Relaxed structures: CaCoOS

Shear strain was applied to CaCoOS between [010] and [100]. The strain is the decrease of the right angle between them, in hundredths of a radian. Only the atoms relaxed in the strained cells.

CaCoOS (Cmc21), spin-polarized, relaxed in r2SCAN+rVV10:
{"group": "Cmc2_1", "cell": {"a": 3.729, "b": 6.475, "c": 10.871}, "sites": [["Ca", "4a", 0, 0.3336, 0.0007], ["Co", "4a", 0, 0.0021, 0.2358], ["O", "4a", 0, 0.0007, 0.065], ["S", "4a", 0, 0.3328, 0.3089]]}

CaCoOS (Cmc21), spin-polarized, relaxed in HISS:
{"group": "Cmc2_1", "cell": {"a": 3.751, "b": 6.499, "c": 11.26}, "sites": [["Ca", "4a", 0, 0.3336, 0.001], ["Co", "4a", 0, 0.0011, 0.232], ["O", "4a", 0, 0.0003, 0.0654], ["S", "4a", 0, 0.3332, 0.3119]]}

CaCoOS (Cmc21), +1.5% shear strain between [010] and [100], spin-polarized, relaxed in r2SCAN:
{"group": "P2_1", "cell": {"a": 3.722, "b": 10.952, "c": 3.74, "beta": 119.3}, "sites": [["Ca", "2a", 0.3329, 0.5011, 0.6663], ["Co", "2a", 0.0042, 0.2353, 0.0007], ["O", "2a", 0.0013, 0.0654, 0.9975], ["S", "2a", 0.3345, 0.8086, 0.6655]]}

CaCoOS (Cmc21), +1.5% shear strain between [010] and [100], spin-polarized, relaxed in PBEsol:
{"group": "P2_1", "cell": {"a": 3.642, "b": 10.731, "c": 3.658, "beta": 119.28}, "sites": [["Ca", "2a", 0.3333, 0.9999, 0.6672], ["Co", "2a", 0.0063, 0.7382, 0.0011], ["O", "2a", 0.0012, 0.5667, 0.9964], ["S", "2a", 0.3343, 0.3055, 0.6661]]}

CaCoOS (Cmc21), +1.5% shear strain between [010] and [100], spin-polarized, relaxed in r2SCAN+rVV10:
{"group": "P2_1", "cell": {"a": 3.712, "b": 10.871, "c": 3.729, "beta": 119.29}, "sites": [["Ca", "2a", 0.3327, 0.5008, 0.6663], ["Co", "2a", 0.0042, 0.2358, 0.0005], ["O", "2a", 0.0015, 0.065, 0.9973], ["S", "2a", 0.3344, 0.8089, 0.6655]]}

CaCoOS (Cmc21), +1.5% shear strain between [010] and [100], spin-polarized, relaxed in HSE06:
{"group": "P2_1", "cell": {"a": 3.734, "b": 11.216, "c": 3.757, "beta": 119.34}, "sites": [["Ca", "2a", 0.3328, 0.5014, 0.6655], ["Co", "2a", 0.0027, 0.2325, 0.0004], ["O", "2a", 0.0008, 0.0652, 0.9982], ["S", "2a", 0.3339, 0.8113, 0.6647]]}

CaCoOS (Cmc21), +1.5% shear strain between [010] and [100], spin-polarized, relaxed in HISS:
{"group": "P2_1", "cell": {"a": 3.728, "b": 11.258, "c": 3.751, "beta": 119.34}, "sites": [["Ca", "2a", 0.3329, 0.501, 0.6653], ["Co", "2a", 0.0024, 0.232, 0.0003], ["O", "2a", 0.0007, 0.0654, 0.9984], ["S", "2a", 0.3337, 0.8119, 0.6645]]}

CaCoOS (Cmc21), +3% shear strain between [010] and [100], spin-polarized, relaxed in r2SCAN:
{"group": "P2_1", "cell": {"a": 3.741, "b": 10.952, "c": 6.494, "beta": 91.72}, "sites": [["Ca", "2a", 0.2495, 0.0013, 0.5837], ["Ca", "2a", 0.2505, 0.5012, 0.9163], ["Co", "2a", 0.2472, 0.7353, 0.2478], ["Co", "2a", 0.2526, 0.2353, 0.2522], ["O", "2a", 0.2439, 0.5654, 0.2491], ["O", "2a", 0.2561, 0.0653, 0.2508], ["S", "2a", 0.2463, 0.3085, 0.5828], ["S", "2a", 0.2538, 0.8084, 0.9171]]}

CaCoOS (Cmc21), +3% shear strain between [010] and [100], spin-polarized, relaxed in PBEsol:
{"group": "P2_1", "cell": {"a": 3.619, "b": 10.731, "c": 3.658, "beta": 118.63}, "sites": [["Ca", "2a", 0.3334, 0.5, 0.6676], ["Co", "2a", 0.0068, 0.2382, 0.9993], ["O", "2a", 0.0013, 0.0667, 0.9923], ["S", "2a", 0.3339, 0.8055, 0.6648]]}

CaCoOS (Cmc21), +3% shear strain between [010] and [100], spin-polarized, relaxed in r2SCAN+rVV10:
{"group": "P2_1", "cell": {"a": 3.73, "b": 10.871, "c": 6.476, "beta": 91.72}, "sites": [["Ca", "2a", 0.25, 0.0008, 0.5838], ["Ca", "2a", 0.25, 0.5009, 0.9162], ["Co", "2a", 0.2469, 0.7357, 0.2478], ["Co", "2a", 0.2534, 0.2358, 0.2522], ["O", "2a", 0.2432, 0.565, 0.2491], ["O", "2a", 0.2568, 0.065, 0.251], ["S", "2a", 0.2465, 0.3088, 0.5829], ["S", "2a", 0.2532, 0.8088, 0.9173]]}

CaCoOS (Cmc21), +3% shear strain between [010] and [100], spin-polarized, relaxed in HSE06:
{"group": "P2_1", "cell": {"a": 3.757, "b": 11.216, "c": 6.512, "beta": 91.72}, "sites": [["Ca", "2a", 0.248, 0.0013, 0.5838], ["Ca", "2a", 0.2521, 0.5015, 0.9162], ["Co", "2a", 0.2485, 0.7325, 0.2485], ["Co", "2a", 0.2519, 0.2326, 0.2516], ["O", "2a", 0.2458, 0.5652, 0.2494], ["O", "2a", 0.2542, 0.0653, 0.2507], ["S", "2a", 0.245, 0.3112, 0.5833], ["S", "2a", 0.2546, 0.8112, 0.917]]}

CaCoOS (Cmc21), +3% shear strain between [010] and [100], spin-polarized, relaxed in HISS:
{"group": "P2_1", "cell": {"a": 3.704, "b": 11.258, "c": 3.752, "beta": 118.69}, "sites": [["Ca", "2a", 0.3325, 0.501, 0.6638], ["Co", "2a", 0.0027, 0.232, 0.9997], ["O", "2a", 0.0013, 0.0654, 0.9968], ["S", "2a", 0.3334, 0.8119, 0.6619]]}

CaCoOS (Cmc21), +4.5% shear strain between [010] and [100], spin-polarized, relaxed in r2SCAN:
{"group": "P2_1", "cell": {"a": 3.674, "b": 10.952, "c": 3.741, "beta": 118.0}, "sites": [["Ca", "2a", 0.3321, 0.5014, 0.6651], ["Co", "2a", 0.0048, 0.2353, 0.9984], ["O", "2a", 0.0025, 0.0653, 0.9921], ["S", "2a", 0.3342, 0.8084, 0.6614]]}

CaCoOS (Cmc21), +4.5% shear strain between [010] and [100], spin-polarized, relaxed in PBEsol:
{"group": "P2_1", "cell": {"a": 3.595, "b": 10.731, "c": 3.659, "beta": 117.98}, "sites": [["Ca", "2a", 0.3331, 0.0002, 0.6678], ["Co", "2a", 0.0073, 0.7382, 0.9975], ["O", "2a", 0.002, 0.5667, 0.9886], ["S", "2a", 0.3337, 0.3054, 0.6636]]}

CaCoOS (Cmc21), +4.5% shear strain between [010] and [100], spin-polarized, relaxed in r2SCAN+rVV10:
{"group": "P2_1", "cell": {"a": 3.664, "b": 10.871, "c": 3.73, "beta": 117.99}, "sites": [["Ca", "2a", 0.332, 0.501, 0.6659], ["Co", "2a", 0.0048, 0.2357, 0.9976], ["O", "2a", 0.0027, 0.065, 0.9912], ["S", "2a", 0.3342, 0.8087, 0.662]]}

CaCoOS (Cmc21), +4.5% shear strain between [010] and [100], spin-polarized, relaxed in HSE06:
{"group": "P2_1", "cell": {"a": 3.686, "b": 11.216, "c": 3.757, "beta": 118.03}, "sites": [["Ca", "2a", 0.3318, 0.0016, 0.6627], ["Co", "2a", 0.0038, 0.7325, 0.9995], ["O", "2a", 0.0023, 0.5652, 0.995], ["S", "2a", 0.3332, 0.3111, 0.6593]]}

CaCoOS (Cmc21), +4.5% shear strain between [010] and [100], spin-polarized, relaxed in HISS:
{"group": "P2_1", "cell": {"a": 3.68, "b": 11.258, "c": 3.752, "beta": 118.04}, "sites": [["Ca", "2a", 0.3318, 0.0012, 0.662], ["Co", "2a", 0.0035, 0.732, 0.9993], ["O", "2a", 0.0022, 0.5654, 0.9955], ["S", "2a", 0.3329, 0.3118, 0.6591]]}
